Relaxed structures: Ba2SrCaSe4

In Ba2SrCaSe4, one Se atom in 24 (next to 3 Ba, 2 Ca and 1 Sr) was replaced by S or As. All runs used one cell of 48 atoms, in which the atoms and the lattice relaxed.

S substituting for Se (next to 3 Ba, 2 Ca and 1 Sr) in Ba2SrCaSe4 (P2/m), 1 in 24, relaxed in HSE06:
48
Lattice="7.7881 8.9978 0.0006 2.5939 -8.9979 -7.363 -5.195 8.9984 -7.3645" pbc="T T T"
Ba -2.58 0.034 -14.695
Se 2.54 4.494 -12.759
Se 2.556 9.005 -12.757
Se -1.262 -2.24 -12.734
S -1.265 2.251 -12.74
Ca -0.03 0.046 -11.076
Ca -0.032 4.447 -11.079
Sr 3.937 11.248 -11.072
Ca 0.002 -4.491 -11.038
Sr 3.892 2.248 -11.047
Sr 3.884 6.745 -11.046
Ca 0.001 9.002 -11.038
Se 1.257 -2.256 -9.353
Se 1.244 2.246 -9.37
Se 1.25 6.741 -9.366
Se 1.253 11.249 -9.355
Se 5.231 0.002 -9.333
Se -2.553 4.492 -9.342
Se 5.23 4.499 -9.335
Se 5.235 9.001 -9.341
Ba 6.494 -2.243 -7.363
Ba 2.59 -0.009 -7.368
Ba -1.303 2.248 -7.359
Ba 6.486 2.252 -7.363
Ba 2.59 4.5 -7.368
Ba -1.298 6.744 -7.37
Ba 6.492 6.747 -7.366
Ba 2.588 9 -7.371
Ba 2.589 13.497 -7.369
Ba 2.613 -4.526 -7.334
Ba -1.338 11.248 -7.333
Se 3.935 -2.258 -5.367
Se -0.044 0.001 -5.394
Se 3.932 2.247 -5.371
Se -0.045 4.498 -5.395
Se 7.751 4.497 -5.391
Se 3.933 6.748 -5.369
Se -0.054 9 -5.396
Se 3.933 11.249 -5.368
Sr 1.296 -2.245 -3.677
Sr 1.299 2.251 -3.681
Ca 5.195 4.495 -3.674
Sr 1.292 6.747 -3.678
Ca 5.194 8.997 -3.677
Se 2.638 0.003 -1.963
Se 2.639 4.498 -1.962
Se 6.457 6.762 -1.983
Se 6.454 11.249 -1.986

S substituting for Se (next to 3 Ba, 2 Ca and 1 Sr) in Ba2SrCaSe4 (P2/m), 1 in 24, relaxed in PBEsol:
48
Lattice="7.6899 8.8851 0.0003 2.5616 -8.8853 -7.2706 -5.1294 8.8859 -7.2718" pbc="T T T"
Ba -2.546 0.034 -14.51
Se -1.243 -2.213 -12.57
S -1.247 2.223 -12.576
Se 2.508 4.438 -12.597
Se 2.522 8.892 -12.594
Ca 0.002 -4.436 -10.9
Ca -0.028 0.044 -10.936
Sr 3.843 2.22 -10.909
Ca -0.031 4.392 -10.94
Sr 3.836 6.661 -10.907
Ca 0 8.889 -10.9
Sr 3.887 11.107 -10.933
Se 1.228 2.218 -9.254
Se 1.231 6.654 -9.253
Se 1.239 -2.227 -9.24
Se 5.168 0.002 -9.218
Se -2.519 4.437 -9.226
Se 5.166 4.443 -9.22
Se 5.171 8.887 -9.226
Se 1.236 11.109 -9.241
Ba 6.412 -2.214 -7.27
Ba 2.559 -0.008 -7.275
Ba -1.286 2.219 -7.267
Ba 6.404 2.224 -7.27
Ba 2.558 4.443 -7.275
Ba -1.282 6.659 -7.278
Ba 6.41 6.663 -7.274
Ba 2.555 8.886 -7.279
Ba 2.557 13.328 -7.276
Ba 2.58 -4.469 -7.242
Ba -1.322 11.107 -7.241
Se 3.887 -2.228 -5.297
Se -0.045 0.001 -5.323
Se 3.885 2.22 -5.299
Se -0.046 4.442 -5.325
Se 7.651 4.441 -5.321
Se 3.885 6.663 -5.298
Se -0.055 8.886 -5.326
Se 3.885 11.108 -5.297
Sr 1.28 -2.216 -3.631
Sr 1.282 2.223 -3.635
Ca 5.13 4.441 -3.628
Sr 1.276 6.663 -3.632
Ca 5.129 8.885 -3.632
Se 6.375 6.679 -1.961
Se 6.37 11.109 -1.966
Se 2.607 0.003 -1.942
Se 2.608 4.443 -1.941

S substituting for Se (next to 3 Ba, 2 Ca and 1 Sr) in Ba2SrCaSe4 (P2/m), 1 in 24, relaxed in r2SCAN:
48
Lattice="7.7931 9.0036 0.0007 2.5955 -9.0037 -7.375 -5.1984 9.0042 -7.3765" pbc="T T T"
Ba -2.582 0.033 -14.72
S -1.264 2.252 -12.753
Se 2.54 4.497 -12.775
Se 2.556 9.01 -12.773
Se -1.261 -2.242 -12.749
Ca 0.002 -4.495 -11.057
Ca -0.029 0.044 -11.093
Sr 3.894 2.25 -11.066
Ca -0.031 4.452 -11.095
Sr 3.887 6.75 -11.064
Ca 0 9.008 -11.057
Sr 3.938 11.255 -11.089
Se 1.256 -2.258 -9.374
Se 5.236 0.002 -9.354
Se 1.244 2.248 -9.391
Se -2.553 4.495 -9.362
Se 5.235 4.502 -9.355
Se 1.249 6.745 -9.387
Se 5.24 9.007 -9.362
Se 1.252 11.257 -9.377
Ba 6.497 -2.244 -7.375
Ba 2.592 -0.008 -7.38
Ba -1.304 2.249 -7.372
Ba 6.49 2.253 -7.375
Ba 2.592 4.502 -7.38
Ba -1.299 6.748 -7.382
Ba 6.496 6.751 -7.378
Ba 2.59 9.006 -7.383
Ba 2.591 13.506 -7.381
Ba 2.614 -4.528 -7.346
Ba -1.338 11.255 -7.346
Se 3.939 -2.259 -5.37
Se -0.046 0.001 -5.397
Se 3.936 2.249 -5.373
Se -0.047 4.501 -5.399
Se 7.754 4.5 -5.395
Se 3.937 6.752 -5.372
Se -0.056 9.005 -5.399
Se 3.937 11.256 -5.371
Sr 1.297 -2.246 -3.683
Sr 1.299 2.252 -3.687
Ca 5.198 4.499 -3.68
Sr 1.293 6.751 -3.684
Ca 5.197 9.003 -3.683
Se 2.642 0.003 -1.972
Se 2.643 4.501 -1.971
Se 6.46 6.767 -1.992
Se 6.456 11.256 -1.996

As substituting for Se (next to 3 Ba, 2 Ca and 1 Sr) in Ba2SrCaSe4 (P2/m), 1 in 24, spin-polarized, relaxed in HSE06:
48
Lattice="7.8255 9.0265 0.0087 2.6004 -9.028 -7.3506 -5.2277 9.0273 -7.3576" pbc="T T T"
Ba 5.172 9.001 -14.685
Se -1.267 -2.289 -12.723
As -1.257 2.255 -12.657
Se 2.582 4.523 -12.746
Se 2.518 9.019 -12.731
Ca 0.04 -0.044 -11.044
Sr 3.91 2.255 -11.028
Ca 0.034 4.556 -11.039
Sr 3.912 6.774 -11.032
Sr 3.809 11.288 -11.035
Se -2.571 4.497 -9.36
Se 5.258 9.053 -9.354
Se 1.257 -2.261 -9.341
Se 5.251 -0.004 -9.316
Se 1.274 2.26 -9.339
Se 5.252 4.516 -9.315
Se 1.265 6.782 -9.34
Se 1.22 11.282 -9.324
Ba -1.302 2.26 -7.377
Ba -1.311 6.762 -7.363
Ba 6.505 6.784 -7.358
Ba 2.613 9.025 -7.351
Ba 2.61 13.537 -7.354
Ba 2.573 -4.495 -7.332
Ba 6.502 -2.264 -7.346
Ba 2.602 0.01 -7.349
Ba 6.505 2.257 -7.349
Ba 2.603 4.513 -7.349
Ba -1.305 11.279 -7.326
Se 3.942 -2.228 -5.353
Se -0.053 0.002 -5.391
Se -0.047 4.509 -5.389
Se 7.739 4.53 -5.377
Se 3.948 6.771 -5.357
Se -0.016 9.009 -5.397
Se 3.957 11.278 -5.366
Se 3.941 2.262 -5.349
Sr 1.293 -2.251 -3.676
Ca 5.192 0 -3.669
Sr 1.291 2.254 -3.665
Ca -2.609 4.501 -3.684
Ca 5.191 4.52 -3.668
Sr 1.307 6.76 -3.672
Ca 5.214 9.029 -3.67
Se 6.469 6.761 -1.984
Se 6.474 11.28 -1.976
Se 2.635 0.004 -1.941
Se 2.634 4.499 -1.941

As substituting for Se (next to 3 Ba, 2 Ca and 1 Sr) in Ba2SrCaSe4 (P2/m), 1 in 24, spin-polarized, relaxed in PBEsol:
48
Lattice="7.7094 8.9188 0.0019 2.5674 -8.9197 -7.2715 -5.1392 8.9155 -7.2664" pbc="T T T"
Ba 5.13 8.896 -14.528
Se -1.237 -2.262 -12.562
Se 2.543 4.464 -12.597
Se 2.508 8.912 -12.582
As -1.22 2.239 -12.527
Ca 0.021 -0.047 -10.908
Sr 3.856 2.228 -10.907
Ca 0.013 4.499 -10.91
Sr 3.859 6.688 -10.905
Sr 3.815 11.149 -10.899
Se 1.24 2.225 -9.256
Se 1.246 -2.242 -9.237
Se 5.182 -0.002 -9.218
Se -2.533 4.457 -9.223
Se 5.183 4.456 -9.213
Se 1.248 6.697 -9.236
Se 5.19 8.925 -9.232
Se 1.228 11.144 -9.23
Ba 2.565 -4.453 -7.26
Ba 6.417 -2.234 -7.269
Ba 2.569 0.008 -7.27
Ba -1.282 2.232 -7.283
Ba 6.424 2.226 -7.268
Ba 2.567 4.456 -7.273
Ba -1.286 6.687 -7.269
Ba 6.42 6.69 -7.27
Ba 2.577 8.913 -7.263
Ba -1.282 11.145 -7.256
Ba 2.574 13.377 -7.262
Se 3.888 -2.198 -5.301
Se -0.049 0.002 -5.329
Se 3.892 2.236 -5.297
Se -0.043 4.455 -5.325
Se 7.649 4.465 -5.32
Se 3.896 6.686 -5.298
Se -0.029 8.908 -5.323
Se 3.902 11.14 -5.299
Sr 1.28 -2.225 -3.637
Ca 5.125 -0.001 -3.638
Sr 1.281 2.227 -3.629
Ca 5.126 4.464 -3.635
Sr 1.291 6.681 -3.632
Ca 5.142 8.919 -3.631
Ca 5.142 13.361 -3.633
Se 6.376 6.682 -1.974
Se 6.383 11.145 -1.965
Se 2.611 0.001 -1.942
Se 2.611 4.453 -1.94

As substituting for Se (next to 3 Ba, 2 Ca and 1 Sr) in Ba2SrCaSe4 (P2/m), 1 in 24, spin-polarized, relaxed in r2SCAN:
48
Lattice="7.8273 9.0307 0.0099 2.5999 -9.0323 -7.3612 -5.2305 9.0319 -7.3699" pbc="T T T"
Ba 5.172 9.007 -14.707
Se 2.576 4.524 -12.76
Se -1.268 -2.291 -12.736
As -1.255 2.257 -12.671
Se 2.515 9.024 -12.744
Ca 0.035 -0.038 -11.06
Ca 0.031 4.556 -11.054
Sr 3.814 11.294 -11.052
Sr 3.909 2.256 -11.045
Sr 3.91 6.777 -11.049
Se 1.254 -2.263 -9.36
Se 1.272 2.261 -9.357
Se -2.572 4.499 -9.379
Se 1.261 6.784 -9.36
Se 5.259 9.057 -9.373
Se 5.253 -0.004 -9.335
Se 5.253 4.519 -9.334
Se 1.216 11.288 -9.344
Ba 6.503 -2.265 -7.356
Ba 2.602 0.008 -7.36
Ba -1.304 2.261 -7.386
Ba 6.506 2.258 -7.359
Ba 2.603 4.515 -7.36
Ba -1.313 6.766 -7.373
Ba 6.506 6.787 -7.368
Ba 2.611 9.03 -7.362
Ba 2.608 13.544 -7.365
Ba 2.574 -4.499 -7.344
Ba -1.315 11.284 -7.336
Se 3.944 -2.229 -5.354
Se -0.055 0.002 -5.394
Se 3.943 2.263 -5.351
Se -0.05 4.512 -5.392
Se 7.739 4.531 -5.378
Se 3.95 6.775 -5.359
Se -0.02 9.014 -5.4
Se 3.959 11.283 -5.368
Sr 1.293 -2.252 -3.682
Ca 5.193 -0.001 -3.674
Sr 1.291 2.255 -3.672
Ca -2.611 4.504 -3.69
Ca 5.191 4.522 -3.673
Sr 1.306 6.764 -3.677
Ca 5.215 9.033 -3.675
Se 2.637 0.003 -1.951
Se 2.637 4.502 -1.95
Se 6.469 6.764 -1.992
Se 6.473 11.285 -1.986
